Crystal record: MgZn2CdSTe3 (Pm)

MgZn2CdSTe3 was modelled from MgZn3STe3 (Pm; itself made from ZnTe by substitution) by replacing 33.3% of the Zn by Cd in an ordered pattern.

Our DFT code relaxed the cell in HSE06, with our DFT code's soft PAW datasets, plane waves to 420 eV, Gaussian smearing of 0.02 eV, and energies, forces and stresses corrected to twice the k-points along each axis by r2SCAN's change. That geometry also served for G0W0@r2SCAN (VASP).

Computing times, on virtual CPUs of a shared AMD EPYC server
Method | k-points | One run
HSE06 (our DFT code) | 3×5×3 | 91 s on 2 CPUs
r2SCAN (our DFT code) | 4×6×4 | 1.7 min on 1 CPU
LAK (VASP) | 4×6×4 | not given
rMGGAC (VASP) | 4×6×4 | not given
DD-RSH-CAM (VASP) | 2×3×2 | not given
G0W0@r2SCAN (VASP) | 2×3×2 | not given
evGW@r2SCAN (VASP) | 2×2×2 | not given
One run is the wall time to compute the 8-atom cell from scratch, at fixed geometry with those k-points, plus any analysis of its bands, orbitals and charges, which differs between methods. One run of DD-RSH-CAM (VASP) leaves out the run for its permittivity. Semilocal runs correct the energies, forces and stresses of HSE06 (our DFT code) for a coarse k-mesh, and a single run's time leaves them out.

The G0W0@r2SCAN gap is rough, as its basis and k-mesh aren't fully converged. Spin-orbit coupling is left out of the properties listed below, though the crystal holds Te. The formation energy's elemental references include the S8 molecule.

The crystal is monoclinic (Pm). Its primitive cell in fractional coordinates:
a, b, c = 7.53, 4.353, 7.515 Å; α, β, γ = 90°, 109.21°, 90°
Mg 0.7174 0.5 0.7387
S 0.3721 0.5 0.6104
Cd 0.2628 0 0.7369
Zn 0.2611 0.5 0.2733
Zn 0.7538 0 0.251
Te 0.3813 0 0.1382
Te 0.8692 0 0.6192
Te 0.8823 0.5 0.1322

Property | Method and value
Band gap (eV) | HSE06 gives 1.74, G0W0@r2SCAN gives 1.96
Formation energy (eV/atom) | HSE06 gives −0.773
Volume per atom (Å³) | HSE06 gives 29.07

In HSE06 the gap is direct. evGW@r2SCAN tends to overestimate gaps. The self-consistent evGW@r2SCAN in the program VASP gives a band gap of 2.17 eV. Local-orbital PBEsol in the program GPAW disagrees on the band gap, giving 0.78 eV. PBEsol in our DFT code disagrees on the band gap, giving 0.82 eV.

At 0 K, HSE06 finds no imaginary vibration at the zone centre. Its HSE06 energy of mixing from MgZn3STe3 and MgCd3STe3 in the Pm structure is −16 meV/atom.